Trigonal LaZrCu2Sb2 from first principles

LaZrCu2Sb2 was built from LaZrPd2Sb2 (P-3m1) by replacing Pd by Cu.

r2SCAN: meta-GGA DFT, gave the structure
HSE06: hybrid DFT, relaxed for itself

Computing times, on virtual CPUs of a shared AMD EPYC server
Method | k-points | One run
r2SCAN | 9×9×5 | 46 s on 1 CPU
r2SCAN+SOC | 9×9×5 | 1.8 min on 1 CPU
HSE06 | 7×7×4 | 33 s on 4 CPUs
One run is the wall time to compute the 6-atom cell from scratch, at fixed geometry with those k-points, plus any analysis of its bands, orbitals and charges, which differs between methods.

The plasma energy is the unscreened one, from the bands' slopes on the Fermi surface, which was sampled on a fine grid of its own, and not on the k-mesh. It is not the plasmon's energy, which is shifted by transitions between bands. Among metals that have been measured, Drude fits to optical data mostly come within 10% of such values for simple and noble metals. They are up to about 40% lower for transition metals and their compounds, and lower still for strongly correlated ones. The mean over directions is a root mean square. The resistivity is only the part that phonons cause in a perfect, ordered crystal, by the Boltzmann equation with harmonic phonons and no thermal expansion. In tests, half of 74 compounds measured 1.1 to 2 times r2SCAN's value, or 1.2 to 2.1 times PBEsol's, in part from their defects. A quarter measured more, carbides often several times as much, and a few about a third less than was computed. The mean over directions is the inverse of the mean conductivity, and is near a polycrystal's value. HSE06 tends to make a metal's bands too wide and its moments too large, so a GGA is often nearer to measurement.

data_LaZrCu2Sb2
_symmetry_space_group_name_H-M 'P-3m1'
_symmetry_Int_Tables_number 164
_cell_length_a 4.275
_cell_length_b 4.275
_cell_length_c 8.281
_cell_angle_alpha 90
_cell_angle_beta 90
_cell_angle_gamma 120
loop_
_atom_site_label
_atom_site_fract_x
_atom_site_fract_y
_atom_site_fract_z
Zr1 0 0 0.5
Cu1 0.3333 0.6667 0.3166
Sb1 0.6667 0.3333 0.2615
La1 0 0 0

At 0 K, r2SCAN finds no imaginary vibration in a supercell of 192 atoms.

Property | r2SCAN | HSE06
Formation energy (eV/atom) | −0.684 | −0.732
Volume per atom (Å³) | 21.85 | 21.73
Resistivity from phonons at 300 K (mean over directions), in μΩ cm | 58 | n/a
Drude plasma energy (mean over directions), in eV | 3.04 | n/a

It has no band gap in r2SCAN. It has none in HSE06 either. The machine-learned potential SevenNet-0 has no result, as it relaxes the crystal to another structure.